Relaxed structures: MnCO3

One point defect at a time was put into MnCO3: C vacancy; Mn vacancy. The perfect cell has 40 atoms. Its lattice was held, and the atoms relaxed.

A neutral C vacancy in MnCO3 (R-3c), 40-atom cell, spin-polarized, relaxed in PBE (GPAW):
{"group": "R3", "cell": {"a": 9.618, "c": 15.819}, "sites": [["C", "3a", 0, 0, 0.7356], ["C", "9b", 0.001, 0.4956, 0.7509], ["C", "9b", 0.1524, 0.3341, 0.5823], ["Mn", "3a", 0, 0, 0.0009], ["Mn", "3a", 0, 0, 0.4925], ["Mn", "9b", 0.1506, 0.8104, 0.3282], ["Mn", "9b", 0.1662, 0.8033, 0.8479], ["O", "9b", 0.0015, 0.3505, 0.252], ["O", "9b", 0.0023, 0.6335, 0.7508], ["O", "9b", 0.0173, 0.8273, 0.2604], ["O", "9b", 0.0279, 0.1961, 0.0859], ["O", "9b", 0.0473, 0.8492, 0.5828], ["O", "9b", 0.1432, 0.018, 0.7362], ["O", "9b", 0.1619, 0.4663, 0.0836], ["O", "9b", 0.1834, 0.7145, 0.5793]]}

A neutral Mn vacancy in MnCO3 (R-3c), 40-atom cell, spin-polarized, relaxed in PBE (GPAW):
{"group": "R-3", "cell": {"a": 9.618, "c": 15.819}, "sites": [["C", "6c", 0, 0, 0.2523], ["C", "18f", 0.0015, 0.4934, 0.7571], ["Mn", "3b", 0, 0, 0.5], ["Mn", "9d", 0, 0.5, 0.5], ["Mn", "9e", 0, 0.5, 0], ["O", "18f", 0.0063, 0.138, 0.7469], ["O", "18f", 0.0079, 0.6316, 0.7511], ["O", "18f", 0.0249, 0.2028, 0.1038], ["O", "18f", 0.0284, 0.8322, 0.5838]]}
